Crystal record: W2NiP3 (C2/m)

The starting structure is Materials Project mp-29618.

VASP relaxed the atoms and the lattice in PBE, with PBE PAW potentials (P, Ni_pv, W_sv), a 520 eV cutoff, Gaussian smearing of 0.1 eV and 8×8×3 k-points along the computed cell's own vectors. The spins are collinear and spin–orbit coupling is left out, so no moment has an orbital part. An atom's moment is the part within a sphere round it, so the atoms' moments needn't add up to the cell's.

Computing times, on virtual CPUs of a shared Intel Xeon server
Method | k-points | Work | Runs | Total CPU time
PBE (VASP) | 8×8×3 | 1 cell of 12 atoms, relaxed | 7 | 6.4 h
A total includes any relaxation, mostly from another method's geometry, and further runs for band edges, spin states, other properties or references, whose cells and meshes can differ.

The PBE formation energy is against the pure elements, each relaxed by the same method, and has no fitted corrections. In a test on known compounds, such values lay typically 0.05 eV per atom from measured enthalpies, and over 0.18 in one case of ten. It doesn't show whether the crystal is stable against other compounds.

The crystal is monoclinic, C2/m (No. 12), with a = 12.665 Å, b = 3.258 Å, c = 8.527 Å, β = 105.0°. These and the sites are of the conventional cell, and the computed one has 12 atoms.

Element | Site | Position | Spin moment in PBE (μB)
P | 4i | 0.3739, 0, 0.4347 | 0.00
P | 4i | 0.6804, 0, 0.1545 | 0.00
P | 4i | 0.0192, 0, 0.8071 | 0.00
Ni | 2c | 0, 0, 1/2 | 0.00
Ni | 2b | 0, 1/2, 0 | 0.00
W | 4i | 0.1744, 0, 0.3751 | 0.00
W | 4i | 0.3229, 0, 0.1319 | 0.00

Property | Method and value
Net spin moment of the 12-atom cell | PBE gives 0.00 μB
Formation energy | PBE gives −0.419 eV/atom
Volume | PBE gives 14.16 Å³ per atom

In PBE the state given has no atom with a moment of 0.1 μB or more, and no gap or one of under 0.1 eV. Its spins started with sizes of 1.5 μB on Ni. The crystal was first relaxed from a start with parallel spins, and two other patterns of signs were then tried at that geometry. Both ended with much the same moments as the first. An order that wasn't tried may lie lower. The relaxation kept the symmetry of the atoms and their starting spins. Any distortions of under 0.02 Å were then averaged out.